Triclinic PdPtAs4 from first principles

PdPtAs4 was derived from PdAs2 (C2/c; itself made from NiP2 by substitution) by making a 1 + 1 superlattice of Pd and Pt (001) planes.

Method
VASP relaxed the cell in PBEsol, with PBE PAW potentials (As, Pd, Pt), a 450 eV cutoff, Gaussian smearing of 0.02 eV. That geometry also served for G0W0@PBE (VASP) and GLLB-SC (GPAW). A copy was also relaxed with the machine-learned potential MACE-MPA-0.

Computing times, on virtual CPUs of a shared server
Method | k-points | One run
PBEsol (VASP) | 6×6×6 | not given
GLLB-SC (GPAW) | 6×6×6 | 3.4 min on 2 CPUs
HSE06@PBE (GPAW) | 4×4×4 | 8 min on 2 CPUs
G0W0@PBE (VASP) | 3×3×3 | not given
MACE-MPA-0 | n/a | under 1 s on 1 CPU
One run is the wall time to compute the 6-atom cell from scratch, at fixed geometry with those k-points, plus any analysis of its bands, orbitals and charges, which differs between methods.

The G0W0@PBE k-mesh misses a band edge, which was reached by a step of 0.18 eV along the PBEsol bands. Spin-orbit coupling is left out of the properties listed below, though the crystal holds Pt. In PBEsol, the conduction edge lies off the points of symmetry and was only roughly located, which at times puts the electron mass 10% or more off. In PBEsol, the valence edge lies off the points of symmetry and was only roughly located, which at times puts the hole mass 10% or more off. A review of the runs doubts the band gap and harmonic-mean electron mass, as the k-points may have missed a band edge, or a crossing of bands.

Structure
{"space_group": "P-1 (No. 2)", "abc_angstrom": [4.693, 4.725, 6.149], "angles": [106.45, 111.98, 97.82], "sites": [["As", "2i", 0.5217, 0.584, 0.3333], ["As", "2i", 0.7518, 0.1856, 0.1652], ["Pt", "1b", 0, 0, 0.5], ["Pd", "1c", 0, 0.5, 0]]}

Stability
At 0 K, PBEsol finds no imaginary vibration at the zone centre.

Properties
Property | Method and value
Band gap (eV) | PBEsol gives 0.33, G0W0@PBE gives 0.74, GLLB-SC gives 0.48
Formation energy (eV/atom) | PBEsol gives −0.313, MACE-MPA-0 gives −0.313
Volume per atom (Å³) | PBEsol gives 19.45, MACE-MPA-0 gives 20.42
Bulk modulus (GPa) | PBEsol gives 97, MACE-MPA-0 gives 99
Harmonic-mean electron mass (m_e) | PBEsol gives 0.201
Harmonic-mean hole mass (m_e) | PBEsol gives 0.76
Shear modulus (GPa) | PBEsol gives 48, MACE-MPA-0 gives 45

In PBEsol the gap is indirect; the valence edge is mainly Pt d and Pd d.